Trigonal NaAgClBr from first principles

The starting structure is that of NaCl (Fm-3m), with half of the Na replaced by Ag and half of the Cl replaced by Br in one ordered arrangement.

PBEsol: plane-wave DFT (VASP), gave the structure
HSE06@PBE: hybrid DFT (GPAW), at the PBEsol geometry
PET-OMat-S: machine-learned potential, relaxed for itself
MS2: meta-GGA DFT (GPAW), at the PBEsol geometry

Computing times, on virtual CPUs of a shared server
Method | k-points | One run
PBEsol (VASP) | 9×9×9 | not given
MS2 (GPAW) | 9×9×9 | 9.8 min on 2 CPUs
HSE06@PBE (GPAW) | 5×5×5 | 7.2 min on 2 CPUs
PET-OMat-S | n/a | under 1 s on 1 CPU
One run is the wall time to compute the 4-atom cell from scratch, at fixed geometry with those k-points, plus any analysis of its bands, orbitals and charges, which differs between methods.

The formation energy's elemental references include the Br2 molecule.

The crystal is trigonal (R3m). Its primitive cell in extended XYZ format, in Å:
4
Lattice="2.0283 -3.5131 0 2.0283 3.5131 0 -2.0283 1.171 6.373" pbc="T T T"
Na 2.028 1.171 6.256
Cl 0 0 4.741
Br 2.028 1.171 1.698
Ag 0 2.342 3.238

Na has 3 Br at 2.96 and 3 Cl at 2.79 Å; Ag has 3 Br at 2.80 and 3 Cl at 2.78 Å.

Property | Method and value
Band gap (eV) | PBEsol gives 2.11, HSE06@PBE gives 3.62, MS2 gives 2.69
Formation energy (eV/atom) | PBEsol gives −1.065, PET-OMat-S gives −1.151
Volume per atom (Å³) | PBEsol gives 22.71, PET-OMat-S gives 24.45
Mean static permittivity | PBEsol gives 9.1
Bulk modulus (GPa) | PBEsol gives 34, PET-OMat-S gives 27
Harmonic-mean electron mass (m_e) | PBEsol gives 0.290
Harmonic-mean hole mass (m_e) | PBEsol gives 1.10
Mean electronic permittivity | PBEsol gives 3.87

In PBEsol the gap is indirect; the valence edge is mainly Ag d and Br p. Local-orbital RPBE in the program SIESTA disagrees on the harmonic-mean hole mass, giving 1.45 m_e.

At 0 K, PBEsol finds no imaginary vibration at the zone centre.